Relaxed structures: La8Sb5Te

One point defect at a time was put into La8Sb5Te: Sb vacancy (site 1 of 2); Sb vacancy (site 2 of 2); La vacancy (site 1 of 2). The perfect cell has 28 atoms. Its lattice was held, and the atoms relaxed.

La8Sb5Te (I-4), relaxed in r2SCAN+D3(BJ):
{"group": "I-4", "cell": {"a": 9.64, "c": 9.661}, "sites": [["La", "8g", 0.0719, 0.6811, 0.056], ["La", "8g", 0.0722, 0.822, 0.696], ["Sb", "2a", 0, 0, 0], ["Sb", "8g", 0.1245, 0.7503, 0.3758], ["Te", "2d", 0, 0.5, 0.75]]}

A neutral Sb vacancy (site 1 of 2) in La8Sb5Te (I-4), 28-atom cell, relaxed in r2SCAN:
{"group": "P-4", "cell": {"a": 9.702, "c": 9.725}, "sites": [["La", "4h", 0.0711, 0.6833, 0.0518], ["La", "4h", 0.0762, 0.8184, 0.6901], ["La", "4h", 0.1816, 0.4304, 0.4428], ["La", "4h", 0.3193, 0.4262, 0.8046], ["Sb", "1d", 0.5, 0.5, 0.5], ["Sb", "4h", 0.1219, 0.7524, 0.3719], ["Sb", "4h", 0.2491, 0.3758, 0.1243], ["Te", "2g", 0, 0.5, 0.7488]]}

A neutral Sb vacancy (site 1 of 2) in La8Sb5Te (I-4), 28-atom cell, relaxed in PBEsol:
{"group": "P-4", "cell": {"a": 9.547, "c": 9.563}, "sites": [["La", "4h", 0.0713, 0.6811, 0.0495], ["La", "4h", 0.0782, 0.8187, 0.691], ["La", "4h", 0.1795, 0.4298, 0.4442], ["La", "4h", 0.3199, 0.4259, 0.8031], ["Sb", "1d", 0.5, 0.5, 0.5], ["Sb", "4h", 0.1226, 0.7532, 0.3711], ["Sb", "4h", 0.2494, 0.3769, 0.1244], ["Te", "2g", 0, 0.5, 0.7489]]}

A neutral Sb vacancy (site 1 of 2) in La8Sb5Te (I-4), 28-atom cell, relaxed in r2SCAN+D3(BJ):
{"group": "P-4", "cell": {"a": 9.64, "c": 9.661}, "sites": [["La", "4h", 0.0713, 0.6857, 0.0507], ["La", "4h", 0.0762, 0.8188, 0.6919], ["La", "4h", 0.1811, 0.4294, 0.4437], ["La", "4h", 0.3194, 0.4256, 0.8043], ["Sb", "1d", 0.5, 0.5, 0.5], ["Sb", "4h", 0.1216, 0.7521, 0.3725], ["Sb", "4h", 0.2488, 0.3772, 0.1246], ["Te", "2g", 0, 0.5, 0.7494]]}

A neutral Sb vacancy (site 2 of 2) in La8Sb5Te (I-4), 28-atom cell, relaxed in r2SCAN:
27
Lattice="-9.702 0 0 0 -9.702 0 0 0 9.7246" pbc="T T T"
Sb -0.008 -9.694 0
La -0.733 -6.614 0.547
La -8.999 -3.103 0.573
Sb -7.315 -6.087 1.237
Sb -2.42 -3.644 1.213
La -4.203 -6.528 1.867
La -5.535 -3.102 1.904
Te -4.814 -9.675 2.463
La -7.929 -9.044 2.911
La -1.696 -0.713 2.962
Sb -8.478 -2.422 3.655
La -1.714 -4.164 4.314
La -7.89 -5.505 4.364
Sb -4.809 -4.876 4.836
La -5.536 -1.779 5.412
La -4.201 -7.989 5.451
Sb -7.316 -8.46 6.045
Sb -2.425 -1.216 6.065
La -0.744 -7.968 6.743
La -9.006 -1.702 6.739
Te -9.701 -4.855 7.29
La -6.587 -5.544 7.847
La -3.124 -4.185 7.806
Sb -3.652 -7.275 8.52
Sb -6.059 -2.426 8.517
La -6.625 -9.009 9.162
La -3.097 -0.669 9.187

A neutral Sb vacancy (site 2 of 2) in La8Sb5Te (I-4), 28-atom cell, relaxed in PBEsol:
27
Lattice="-9.5467 0 0 0 -9.5467 0 0 0 9.563" pbc="T T T"
La -0.733 -6.491 0.531
La -8.851 -3.065 0.547
Sb -7.195 -5.982 1.22
Sb -2.388 -3.572 1.197
La -4.126 -6.418 1.852
La -5.46 -3.055 1.886
Te -4.733 -9.519 2.413
La -7.798 -8.885 2.844
La -1.66 -0.708 2.903
Sb -8.345 -2.378 3.593
La -1.659 -4.1 4.247
La -7.782 -5.424 4.311
Sb -4.729 -4.8 4.764
La -4.135 -7.889 5.345
La -5.453 -1.73 5.307
Sb -7.208 -8.334 5.944
Sb -2.378 -1.207 5.963
La -0.749 -7.842 6.639
La -8.85 -1.686 6.647
Te -0.002 -4.782 7.182
La -6.481 -5.468 7.702
La -3.076 -4.098 7.67
Sb -3.589 -7.151 8.375
Sb -5.963 -2.392 8.374
La -6.498 -8.858 9.023
La -3.067 -0.667 9.041
Sb -0.008 -9.534 9.553

A neutral Sb vacancy (site 2 of 2) in La8Sb5Te (I-4), 28-atom cell, relaxed in r2SCAN+D3(BJ):
27
Lattice="-9.6399 0 0 0 -9.6399 0 0 0 9.6606" pbc="T T T"
La -0.741 -6.568 0.573
La -8.941 -3.089 0.562
Sb -7.264 -6.05 1.226
Sb -2.408 -3.608 1.212
La -4.16 -6.49 1.861
La -5.509 -3.091 1.895
Te -4.792 -9.617 2.45
La -7.895 -8.977 2.893
La -1.68 -0.683 2.937
Sb -8.431 -2.405 3.629
La -7.857 -5.473 4.338
La -1.69 -4.169 4.292
Sb -4.784 -4.84 4.8
La -4.154 -7.938 5.407
La -5.509 -1.754 5.373
Sb -7.262 -8.402 6.01
Sb -2.41 -1.224 6.02
La -0.751 -7.919 6.664
La -8.946 -1.688 6.7
Te -9.636 -4.83 7.26
La -3.102 -4.153 7.749
La -6.537 -5.511 7.785
Sb -3.623 -7.228 8.463
Sb -6.018 -2.411 8.461
La -6.572 -8.95 9.115
La -3.08 -0.669 9.133
Sb -0.005 -9.625 9.645

A neutral La vacancy (site 1 of 2) in La8Sb5Te (I-4), 28-atom cell, relaxed in r2SCAN:
27
Lattice="-9.702 0 0 0 -9.702 0 0 0 9.7246" pbc="T T T"
Sb -9.687 -0.086 0.103
La -0.688 -6.719 0.271
La -9.013 -3.143 0.56
Sb -7.308 -6.085 1.214
Sb -2.443 -3.663 1.179
La -5.561 -3.126 1.906
La -4.159 -6.585 1.963
Te -4.818 -0.013 2.453
La -7.94 -9.04 2.946
La -1.714 -0.733 2.97
Sb -1.163 -7.272 3.516
Sb -8.514 -2.439 3.707
La -7.972 -5.586 4.329
La -1.781 -4.158 4.262
Sb -4.859 -4.898 4.885
La -5.612 -1.77 5.423
La -3.854 -7.944 5.543
Sb -2.529 -1.317 6.049
Sb -7.113 -8.447 6.054
La -9.15 -1.404 6.766
Te -9.692 -4.703 7.246
La -6.565 -5.529 7.842
La -3.173 -4.151 7.822
Sb -6.101 -2.411 8.525
Sb -3.724 -7.252 8.613
La -6.616 -9.004 9.208
La -3.073 -0.671 9.151

A neutral La vacancy (site 1 of 2) in La8Sb5Te (I-4), 28-atom cell, relaxed in PBEsol:
27
Lattice="-9.5467 0 0 0 -9.5467 0 0 0 9.563" pbc="T T T"
Sb -9.534 -0.084 0.104
La -0.679 -6.593 0.255
La -8.867 -3.113 0.538
Sb -7.186 -5.983 1.196
Sb -2.407 -3.614 1.157
La -4.084 -6.481 1.944
La -5.479 -3.077 1.886
Te -4.736 -0.013 2.424
La -7.808 -8.881 2.895
La -1.683 -0.735 2.912
Sb -1.134 -7.162 3.461
Sb -8.377 -2.395 3.638
La -1.736 -4.09 4.201
La -7.852 -5.492 4.266
Sb -4.78 -4.815 4.802
La -5.531 -1.728 5.32
La -3.797 -7.829 5.428
Sb -7.009 -8.302 5.962
Sb -2.483 -1.297 5.953
La -8.984 -1.394 6.662
Te -9.544 -4.63 7.119
La -6.468 -5.443 7.7
La -3.128 -4.08 7.677
Sb -6.012 -2.37 8.382
Sb -3.669 -7.135 8.464
La -3.045 -0.671 9.018
La -6.496 -8.851 9.074

A neutral La vacancy (site 1 of 2) in La8Sb5Te (I-4), 28-atom cell, relaxed in r2SCAN+D3(BJ):
27
Lattice="-9.6399 0 0 0 -9.6399 0 0 0 9.6606" pbc="T T T"
Sb -9.629 -0.084 0.097
La -0.683 -6.67 0.261
La -8.953 -3.129 0.552
Sb -7.26 -6.043 1.208
Sb -2.429 -3.645 1.168
La -5.529 -3.107 1.899
La -4.13 -6.543 1.954
Te -4.785 -0.013 2.443
La -7.89 -8.979 2.923
La -1.698 -0.736 2.952
Sb -1.152 -7.227 3.499
Sb -8.457 -2.424 3.682
La -1.765 -4.127 4.237
La -7.927 -5.554 4.307
Sb -4.829 -4.866 4.851
La -5.578 -1.754 5.381
La -3.825 -7.895 5.5
Sb -7.074 -8.389 6.017
Sb -2.51 -1.301 6.015
La -9.085 -1.393 6.723
Te -9.632 -4.681 7.194
La -6.522 -5.496 7.787
La -3.156 -4.125 7.761
Sb -6.067 -2.393 8.467
Sb -3.695 -7.208 8.554
La -3.062 -0.672 9.099
La -6.573 -8.94 9.157
